PtAgIr2 (I-4m2)

PtAgIr2 was modelled from PtAgCu2 (I-4m2; itself made from Cu by substitution) by replacing Cu by Ir.

PBEsol: plane-wave DFT, gave the structure
MACE-MPA-0: machine-learned potential, relaxed for itself

Computing times, on virtual CPUs of a shared Intel Xeon (Granite Rapids) server
Method | k-points | One run
PBEsol | 14×14×14 | 3.1 min on 1 CPU
r2SCAN | 14×14×14 | 2.9 min on 1 CPU
MACE-MPA-0 | n/a | under 1 s on 1 CPU
One run is the wall time to compute the 4-atom cell from scratch, at fixed geometry with those k-points, plus any analysis of its bands, orbitals and charges, which differs between methods.

The plasma energy is the unscreened one, from the bands' slopes on the Fermi surface, which was sampled on a fine grid of its own, and not on the k-mesh. It is not the plasmon's energy, which is shifted by transitions between bands. Among metals that have been measured, Drude fits to optical data mostly come within 10% of such values for simple and noble metals. They are up to about 40% lower for transition metals and their compounds, and lower still for strongly correlated ones. The mean over directions is a root mean square, and can be far from the value in any one direction: here the values in the basal plane and along c differ by a factor of up to 1.8. Spin-orbit coupling can matter with Ir and Pt: in tests on metals with 5d elements, it lowered the plasma energy by 5% typically and 17% at most. The resistivity is only the part that phonons cause in a perfect, ordered crystal, by the Boltzmann equation with harmonic phonons and no thermal expansion. In tests, half of 39 compounds measured 1.2 to 2 times PBEsol's, in part from their defects. A third measured more, carbides often several times as much, and a few somewhat less. Spin-orbit coupling is left out, and can matter with Ir or Pt: in tests with Ta, W, Re, Ir and Pt, leaving it out put the resistivity 4 to 36% low. The mean over directions is the inverse of the mean conductivity, and is near a polycrystal's value.

Property | PBEsol | MACE-MPA-0
Formation energy (eV/atom) | 0.288 | 0.313
Volume per atom (Å³) | 14.75 | 15.05
Resistivity from phonons at 300 K (mean over directions), in μΩ cm | 11.0 | n/a
Drude plasma energy (mean over directions), in eV | 5.19 | n/a

It has no band gap in PBEsol, and the states at the Fermi level are mainly Ir d.

At 0 K, PBEsol finds no imaginary vibration in a supercell of 108 atoms. In PBEsol it is unstable against its elements.

The crystal is tetragonal (I-4m2). Its primitive cell in JSON:
{"lattice_angstrom": [[-1.9566, 1.9566, 3.8539], [1.9566, -1.9566, 3.8539], [1.9566, 1.9566, -3.8539]], "species": ["Ir", "Ir", "Ag", "Pt"], "fractional": [[0.5, 0.5, 0.0], [0.75, 0.25, 0.5], [0.25, 0.75, 0.5], [0.0, 0.0, 0.0]]}